Relaxed structures: InGa4AlSb6

A uniaxial stress strained InGa4AlSb6 along [11-20]. Positive strain is tensile. Indices refer to the conventional cell of the ordered crystal (P3m1). The atoms and the rest of the lattice relaxed, so that the only stress is the imposed one.

InGa4AlSb6 (P3m1), relaxed in r2SCAN (our DFT code):
{"group": "P3m1", "cell": {"a": 4.392, "c": 21.532}, "sites": [["Al", "1a", 0, 0, 0.9972], ["Ga", "1a", 0, 0, 0.5062], ["Ga", "1b", "1/3", "2/3", 0.1613], ["Ga", "1b", "1/3", "2/3", 0.6694], ["Ga", "1c", "2/3", "1/3", 0.8326], ["In", "1c", "2/3", "1/3", 0.3326], ["Sb", "1a", 0, 0, 0.3833], ["Sb", "1a", 0, 0, 0.873], ["Sb", "1b", "1/3", "2/3", 0.0376], ["Sb", "1b", "1/3", "2/3", 0.5461], ["Sb", "1c", "2/3", "1/3", 0.2014], ["Sb", "1c", "2/3", "1/3", 0.7094]]}

InGa4AlSb6 (P3m1), relaxed in AM05 (VASP):
{"group": "P3m1", "cell": {"a": 4.39, "c": 21.521}, "sites": [["Al", "1a", 0, 0, 0.9971], ["Ga", "1a", 0, 0, 0.5062], ["Ga", "1b", "1/3", "2/3", 0.1615], ["Ga", "1b", "1/3", "2/3", 0.6695], ["Ga", "1c", "2/3", "1/3", 0.8328], ["In", "1c", "2/3", "1/3", 0.3322], ["Sb", "1a", 0, 0, 0.3832], ["Sb", "1a", 0, 0, 0.8728], ["Sb", "1b", "1/3", "2/3", 0.0378], ["Sb", "1b", "1/3", "2/3", 0.546], ["Sb", "1c", "2/3", "1/3", 0.2014], ["Sb", "1c", "2/3", "1/3", 0.7095]]}

InGa4AlSb6 (P3m1), relaxed in SOGGA (VASP):
{"group": "P3m1", "cell": {"a": 4.362, "c": 21.383}, "sites": [["Al", "1a", 0, 0, 0.997], ["Ga", "1a", 0, 0, 0.5065], ["Ga", "1b", "1/3", "2/3", 0.1616], ["Ga", "1b", "1/3", "2/3", 0.6695], ["Ga", "1c", "2/3", "1/3", 0.8327], ["In", "1c", "2/3", "1/3", 0.3321], ["Sb", "1a", 0, 0, 0.3835], ["Sb", "1a", 0, 0, 0.8725], ["Sb", "1b", "1/3", "2/3", 0.0379], ["Sb", "1b", "1/3", "2/3", 0.5461], ["Sb", "1c", "2/3", "1/3", 0.2013], ["Sb", "1c", "2/3", "1/3", 0.7094]]}

InGa4AlSb6 (P3m1), relaxed in HSE06 (our DFT code):
{"group": "P3m1", "cell": {"a": 4.392, "c": 21.558}, "sites": [["Al", "1a", 0, 0, 0.9973], ["Ga", "1a", 0, 0, 0.5059], ["Ga", "1b", "1/3", "2/3", 0.1614], ["Ga", "1b", "1/3", "2/3", 0.6694], ["Ga", "1c", "2/3", "1/3", 0.8328], ["In", "1c", "2/3", "1/3", 0.3326], ["Sb", "1a", 0, 0, 0.3829], ["Sb", "1a", 0, 0, 0.8732], ["Sb", "1b", "1/3", "2/3", 0.0377], ["Sb", "1b", "1/3", "2/3", 0.5459], ["Sb", "1c", "2/3", "1/3", 0.2016], ["Sb", "1c", "2/3", "1/3", 0.7095]]}

InGa4AlSb6 (P3m1), -1.5% uniaxial strain along [11-20], relaxed in r2SCAN (our DFT code):
{"group": "Cm", "cell": {"a": 7.641, "b": 4.326, "c": 21.585, "beta": 90.31}, "sites": [["Al", "2a", 0.4993, 0.5, 0.003], ["Ga", "2a", 0.166, 0.5, 0.3307], ["Ga", "2a", 0.1661, 0.5, 0.8389], ["Ga", "2a", 0.3326, 0, 0.1676], ["Ga", "2a", 0.4992, 0.5, 0.4939], ["In", "2a", 0.3325, 0, 0.6677], ["Sb", "2a", 0.0006, 0, 0.1269], ["Sb", "2a", 0.0011, 0, 0.6165], ["Sb", "2a", 0.1672, 0.5, 0.4537], ["Sb", "2a", 0.1675, 0.5, 0.9622], ["Sb", "2a", 0.334, 0, 0.2904], ["Sb", "2a", 0.3341, 0, 0.7985]]}

InGa4AlSb6 (P3m1), -1.5% uniaxial strain along [11-20], relaxed in PBEsol (our DFT code):
{"group": "Cm", "cell": {"a": 7.622, "b": 4.311, "c": 21.509, "beta": 90.33}, "sites": [["Al", "2a", 0.4993, 0.5, 0.0031], ["Ga", "2a", 0.1657, 0.5, 0.3305], ["Ga", "2a", 0.1663, 0.5, 0.8389], ["Ga", "2a", 0.3325, 0, 0.1674], ["Ga", "2a", 0.4988, 0.5, 0.4938], ["In", "2a", 0.332, 0, 0.6682], ["Sb", "2a", 0.0007, 0, 0.127], ["Sb", "2a", 0.0015, 0, 0.6164], ["Sb", "2a", 0.1671, 0.5, 0.4537], ["Sb", "2a", 0.1676, 0.5, 0.9621], ["Sb", "2a", 0.3339, 0, 0.2903], ["Sb", "2a", 0.3346, 0, 0.7986]]}

InGa4AlSb6 (P3m1), -1.5% uniaxial strain along [11-20], relaxed in SOGGA (VASP):
{"group": "Cm", "cell": {"a": 7.599, "b": 4.297, "c": 21.437, "beta": 90.33}, "sites": [["Al", "2a", 0.4993, 0.5, 0.0032], ["Ga", "2a", 0.1656, 0.5, 0.3306], ["Ga", "2a", 0.1664, 0.5, 0.8386], ["Ga", "2a", 0.3325, 0, 0.1675], ["Ga", "2a", 0.4986, 0.5, 0.4936], ["In", "2a", 0.3319, 0, 0.6682], ["Sb", "2a", 0.0008, 0, 0.1274], ["Sb", "2a", 0.0014, 0, 0.6163], ["Sb", "2a", 0.167, 0.5, 0.4537], ["Sb", "2a", 0.1678, 0.5, 0.9619], ["Sb", "2a", 0.334, 0, 0.2905], ["Sb", "2a", 0.3348, 0, 0.7986]]}

InGa4AlSb6 (P3m1), -1.5% uniaxial strain along [11-20], relaxed in HSE06 (our DFT code):
{"group": "Cm", "cell": {"a": 7.639, "b": 4.326, "c": 21.612, "beta": 90.32}, "sites": [["Al", "2a", 0.4994, 0.5, 0.0029], ["Ga", "2a", 0.166, 0.5, 0.8388], ["Ga", "2a", 0.1662, 0.5, 0.3308], ["Ga", "2a", 0.3328, 0, 0.1673], ["Ga", "2a", 0.4993, 0.5, 0.4942], ["In", "2a", 0.3319, 0, 0.6677], ["Sb", "2a", 0.0005, 0, 0.6169], ["Sb", "2a", 0.0008, 0, 0.1266], ["Sb", "2a", 0.1673, 0.5, 0.4539], ["Sb", "2a", 0.1675, 0.5, 0.9621], ["Sb", "2a", 0.334, 0, 0.7983], ["Sb", "2a", 0.3342, 0, 0.2903]]}

InGa4AlSb6 (P3m1), -3% uniaxial strain along [11-20], relaxed in r2SCAN (our DFT code):
{"group": "Cm", "cell": {"a": 7.677, "b": 4.26, "c": 21.644, "beta": 90.62}, "sites": [["Al", "2a", 0.4986, 0.5, 0.0033], ["Ga", "2a", 0.1653, 0.5, 0.3308], ["Ga", "2a", 0.1656, 0.5, 0.8392], ["Ga", "2a", 0.3318, 0, 0.1677], ["Ga", "2a", 0.4984, 0.5, 0.494], ["In", "2a", 0.3312, 0, 0.6681], ["Sb", "2a", 0.0012, 0, 0.1268], ["Sb", "2a", 0.002, 0, 0.6161], ["Sb", "2a", 0.1679, 0.5, 0.4535], ["Sb", "2a", 0.1684, 0.5, 0.962], ["Sb", "2a", 0.3346, 0, 0.2902], ["Sb", "2a", 0.335, 0, 0.7984]]}

InGa4AlSb6 (P3m1), -3% uniaxial strain along [11-20], relaxed in PBEsol (our DFT code):
{"group": "Cm", "cell": {"a": 7.658, "b": 4.245, "c": 21.567, "beta": 90.64}, "sites": [["Al", "2a", 0.4986, 0.5, 0.0033], ["Ga", "2a", 0.165, 0.5, 0.3307], ["Ga", "2a", 0.1657, 0.5, 0.8391], ["Ga", "2a", 0.3317, 0, 0.1676], ["Ga", "2a", 0.4979, 0.5, 0.4939], ["In", "2a", 0.3308, 0, 0.6685], ["Sb", "2a", 0.0014, 0, 0.1269], ["Sb", "2a", 0.0023, 0, 0.6161], ["Sb", "2a", 0.1678, 0.5, 0.4534], ["Sb", "2a", 0.1686, 0.5, 0.9619], ["Sb", "2a", 0.3347, 0, 0.2901], ["Sb", "2a", 0.3355, 0, 0.7985]]}

InGa4AlSb6 (P3m1), -3% uniaxial strain along [11-20], relaxed in SOGGA (VASP):
{"group": "Cm", "cell": {"a": 7.635, "b": 4.231, "c": 21.498, "beta": 90.65}, "sites": [["Al", "2a", 0.4986, 0.5, 0.0034], ["Ga", "2a", 0.1648, 0.5, 0.3308], ["Ga", "2a", 0.1658, 0.5, 0.8388], ["Ga", "2a", 0.3316, 0, 0.1677], ["Ga", "2a", 0.4977, 0.5, 0.4938], ["In", "2a", 0.3308, 0, 0.6685], ["Sb", "2a", 0.0015, 0, 0.1272], ["Sb", "2a", 0.0024, 0, 0.616], ["Sb", "2a", 0.1677, 0.5, 0.4535], ["Sb", "2a", 0.1688, 0.5, 0.9616], ["Sb", "2a", 0.3346, 0, 0.2903], ["Sb", "2a", 0.3357, 0, 0.7984]]}

InGa4AlSb6 (P3m1), -3% uniaxial strain along [11-20], relaxed in HSE06 (our DFT code):
{"group": "Cm", "cell": {"a": 7.67, "b": 4.26, "c": 21.662, "beta": 90.62}, "sites": [["Al", "2a", 0.4987, 0.5, 0.0031], ["Ga", "2a", 0.1655, 0.5, 0.331], ["Ga", "2a", 0.1655, 0.5, 0.839], ["Ga", "2a", 0.3321, 0, 0.1676], ["Ga", "2a", 0.4987, 0.5, 0.4944], ["In", "2a", 0.3308, 0, 0.6679], ["Sb", "2a", 0.0012, 0, 0.6166], ["Sb", "2a", 0.0015, 0, 0.1265], ["Sb", "2a", 0.1681, 0.5, 0.4537], ["Sb", "2a", 0.1683, 0.5, 0.9619], ["Sb", "2a", 0.3348, 0, 0.7981], ["Sb", "2a", 0.3348, 0, 0.2902]]}

InGa4AlSb6 (P3m1), -4.5% uniaxial strain along [11-20], relaxed in r2SCAN (our DFT code):
{"group": "Cm", "cell": {"a": 7.717, "b": 4.194, "c": 21.71, "beta": 90.92}, "sites": [["Al", "2a", 0.498, 0.5, 0.0035], ["Ga", "2a", 0.1644, 0.5, 0.3309], ["Ga", "2a", 0.1652, 0.5, 0.8395], ["Ga", "2a", 0.331, 0, 0.1678], ["Ga", "2a", 0.4974, 0.5, 0.494], ["In", "2a", 0.3295, 0, 0.6687], ["Sb", "2a", 0.002, 0, 0.1266], ["Sb", "2a", 0.0029, 0, 0.6158], ["Sb", "2a", 0.1685, 0.5, 0.4532], ["Sb", "2a", 0.1695, 0.5, 0.9619], ["Sb", "2a", 0.3353, 0, 0.2899], ["Sb", "2a", 0.3362, 0, 0.7984]]}

InGa4AlSb6 (P3m1), -4.5% uniaxial strain along [11-20], relaxed in PBEsol (our DFT code):
{"group": "Cm", "cell": {"a": 7.693, "b": 4.18, "c": 21.626, "beta": 90.94}, "sites": [["Al", "2a", 0.4979, 0.5, 0.0035], ["Ga", "2a", 0.1642, 0.5, 0.3309], ["Ga", "2a", 0.1652, 0.5, 0.8393], ["Ga", "2a", 0.331, 0, 0.1678], ["Ga", "2a", 0.497, 0.5, 0.494], ["In", "2a", 0.3297, 0, 0.6688], ["Sb", "2a", 0.0022, 0, 0.1267], ["Sb", "2a", 0.0031, 0, 0.6159], ["Sb", "2a", 0.1684, 0.5, 0.4532], ["Sb", "2a", 0.1696, 0.5, 0.9617], ["Sb", "2a", 0.3354, 0, 0.29], ["Sb", "2a", 0.3365, 0, 0.7983]]}

InGa4AlSb6 (P3m1), -4.5% uniaxial strain along [11-20], relaxed in AM05 (VASP):
{"group": "Cm", "cell": {"a": 7.711, "b": 4.192, "c": 21.683, "beta": 90.91}, "sites": [["Al", "2a", 0.498, 0.5, 0.0035], ["Ga", "2a", 0.1641, 0.5, 0.331], ["Ga", "2a", 0.165, 0.5, 0.8391], ["Ga", "2a", 0.3309, 0, 0.1678], ["Ga", "2a", 0.4972, 0.5, 0.4941], ["In", "2a", 0.3301, 0, 0.6686], ["Sb", "2a", 0.002, 0, 0.1268], ["Sb", "2a", 0.0034, 0, 0.616], ["Sb", "2a", 0.1683, 0.5, 0.4533], ["Sb", "2a", 0.1696, 0.5, 0.9615], ["Sb", "2a", 0.3352, 0, 0.29], ["Sb", "2a", 0.3362, 0, 0.7982]]}

InGa4AlSb6 (P3m1), -4.5% uniaxial strain along [11-20], relaxed in SOGGA (VASP):
{"group": "Cm", "cell": {"a": 7.67, "b": 4.166, "c": 21.558, "beta": 90.95}, "sites": [["Al", "2a", 0.4979, 0.5, 0.0036], ["Ga", "2a", 0.1639, 0.5, 0.331], ["Ga", "2a", 0.1651, 0.5, 0.8391], ["Ga", "2a", 0.3307, 0, 0.168], ["Ga", "2a", 0.4967, 0.5, 0.4939], ["In", "2a", 0.33, 0, 0.6688], ["Sb", "2a", 0.0021, 0, 0.127], ["Sb", "2a", 0.0036, 0, 0.6157], ["Sb", "2a", 0.1682, 0.5, 0.4532], ["Sb", "2a", 0.1698, 0.5, 0.9614], ["Sb", "2a", 0.3353, 0, 0.2901], ["Sb", "2a", 0.3366, 0, 0.7982]]}

InGa4AlSb6 (P3m1), -4.5% uniaxial strain along [11-20], relaxed in HSE06 (our DFT code):
{"group": "Cm", "cell": {"a": 7.697, "b": 4.194, "c": 21.709, "beta": 90.9}, "sites": [["Al", "2a", 0.4979, 0.5, 0.0033], ["Ga", "2a", 0.1648, 0.5, 0.8391], ["Ga", "2a", 0.1648, 0.5, 0.3312], ["Ga", "2a", 0.3314, 0, 0.1679], ["Ga", "2a", 0.498, 0.5, 0.4946], ["In", "2a", 0.33, 0, 0.668], ["Sb", "2a", 0.0021, 0, 0.6163], ["Sb", "2a", 0.0021, 0, 0.1264], ["Sb", "2a", 0.1687, 0.5, 0.4536], ["Sb", "2a", 0.1691, 0.5, 0.9617], ["Sb", "2a", 0.3354, 0, 0.7978], ["Sb", "2a", 0.3356, 0, 0.2901]]}

InGa4AlSb6 (P3m1), -4.5% uniaxial strain along [11-20], other dimensions held, relaxed in r2SCAN (our DFT code):
{"group": "Cm", "cell": {"a": 7.607, "b": 4.194, "c": 21.532, "beta": 90.0}, "sites": [["Al", "2a", 0.4984, 0.5, 0.0035], ["Ga", "2a", 0.164, 0.5, 0.331], ["Ga", "2a", 0.1662, 0.5, 0.8394], ["Ga", "2a", 0.3315, 0, 0.168], ["Ga", "2a", 0.4963, 0.5, 0.494], ["In", "2a", 0.3295, 0, 0.6684], ["Sb", "2a", 0.0022, 0, 0.6157], ["Sb", "2a", 0.0025, 0, 0.1267], ["Sb", "2a", 0.1673, 0.5, 0.4532], ["Sb", "2a", 0.1699, 0.5, 0.9618], ["Sb", "2a", 0.335, 0, 0.2901], ["Sb", "2a", 0.3371, 0, 0.7983]]}

InGa4AlSb6 (P3m1), -4.5% uniaxial strain along [11-20], other dimensions held, relaxed in PBEsol (our DFT code):
{"group": "Cm", "cell": {"a": 7.581, "b": 4.18, "c": 21.456, "beta": 90.0}, "sites": [["Al", "2a", 0.4984, 0.5, 0.0036], ["Ga", "2a", 0.1636, 0.5, 0.3308], ["Ga", "2a", 0.1665, 0.5, 0.8393], ["Ga", "2a", 0.3315, 0, 0.1678], ["Ga", "2a", 0.4956, 0.5, 0.4939], ["In", "2a", 0.3291, 0, 0.669], ["Sb", "2a", 0.0026, 0, 0.6156], ["Sb", "2a", 0.0029, 0, 0.1268], ["Sb", "2a", 0.167, 0.5, 0.4531], ["Sb", "2a", 0.1701, 0.5, 0.9617], ["Sb", "2a", 0.3349, 0, 0.2899], ["Sb", "2a", 0.3379, 0, 0.7984]]}

InGa4AlSb6 (P3m1), -4.5% uniaxial strain along [11-20], other dimensions held, relaxed in SOGGA (VASP):
{"group": "Cm", "cell": {"a": 7.555, "b": 4.166, "c": 21.383, "beta": 90.0}, "sites": [["Al", "2a", 0.4981, 0.5, 0.0037], ["Ga", "2a", 0.1636, 0.5, 0.3309], ["Ga", "2a", 0.1666, 0.5, 0.8391], ["Ga", "2a", 0.3315, 0, 0.168], ["Ga", "2a", 0.4953, 0.5, 0.4938], ["In", "2a", 0.329, 0, 0.669], ["Sb", "2a", 0.0026, 0, 0.6155], ["Sb", "2a", 0.0031, 0, 0.1271], ["Sb", "2a", 0.1669, 0.5, 0.4532], ["Sb", "2a", 0.17, 0.5, 0.9614], ["Sb", "2a", 0.3351, 0, 0.2901], ["Sb", "2a", 0.3382, 0, 0.7983]]}

InGa4AlSb6 (P3m1), -4.5% uniaxial strain along [11-20], other dimensions held, relaxed in HSE06 (our DFT code):
{"group": "Cm", "cell": {"a": 7.607, "b": 4.194, "c": 21.559, "beta": 90.0}, "sites": [["Al", "2a", 0.4984, 0.5, 0.0034], ["Ga", "2a", 0.1643, 0.5, 0.3311], ["Ga", "2a", 0.1658, 0.5, 0.8392], ["Ga", "2a", 0.3317, 0, 0.1678], ["Ga", "2a", 0.4966, 0.5, 0.4944], ["In", "2a", 0.329, 0, 0.6685], ["Sb", "2a", 0.0017, 0, 0.6161], ["Sb", "2a", 0.0028, 0, 0.1264], ["Sb", "2a", 0.1678, 0.5, 0.4534], ["Sb", "2a", 0.1698, 0.5, 0.9617], ["Sb", "2a", 0.3353, 0, 0.29], ["Sb", "2a", 0.3368, 0, 0.798]]}
